Monoclinic LiSr4GaAs4 from first principles

LiSr4GaAs4 was modelled from LiCa4GaAs4 (Cm; itself made from Ba2CdAs2 by substitution) by replacing Ca by Sr.

How was it computed?
Structure relaxed by PBE in our DFT code. Also run on that structure: the hybrid HSE06@PBE (GPAW). Relaxed separately: the machine-learned potential PET-OMat-S.

Computing times, on virtual CPUs of a shared Intel Xeon (Granite Rapids) server
Method | k-points | One run
PBE (our DFT code) | 6×3×6 | 57 s on 1 CPU
HSE06@PBE (GPAW) | 3×2×3 | not given
PET-OMat-S | n/a | under 1 s on 1 CPU
One run is the wall time to compute the 10-atom cell from scratch, at fixed geometry with those k-points, plus any analysis of its bands, orbitals and charges, which differs between methods.

What does the calculation predict?
Method | Band gap (eV) | Formation energy (eV/atom) | Volume per atom (Å³) | Bulk modulus (GPa)
PBE | 0.11 | −0.997 | 28.23 | n/a
HSE06@PBE | 0.59 | n/a | n/a | n/a
PET-OMat-S | n/a | −0.985 | 28.35 | 36

The PBE gap is so narrow that the bands may be crossed or inverted.

What is known of its stability?
At 0 K, PET-OMat-S finds no imaginary vibration in a supercell of 20 atoms.

Where are the atoms?
The crystal is monoclinic (Cm). Its primitive cell in JSON:
{"lattice_angstrom": [[0.0, 4.3983, 0.0], [-7.7042, 0.0, -0.008], [0.0528, -2.1991, 8.3298]], "species": ["Li", "Sr", "Sr", "Sr", "Sr", "Ga", "As", "As", "As", "As"], "fractional": [[0.0996, 0.9231, 0.1992], [0.2872, 0.1068, 0.5745], [0.7028, 0.6108, 0.4056], [0.4722, 0.7848, 0.9444], [0.5379, 0.2596, 0.0758], [0.9126, 0.4113, 0.8251], [0.0558, 0.5582, 0.1117], [0.93, 0.0784, 0.86], [0.335, 0.5075, 0.6701], [0.6668, 0.9914, 0.3336]]}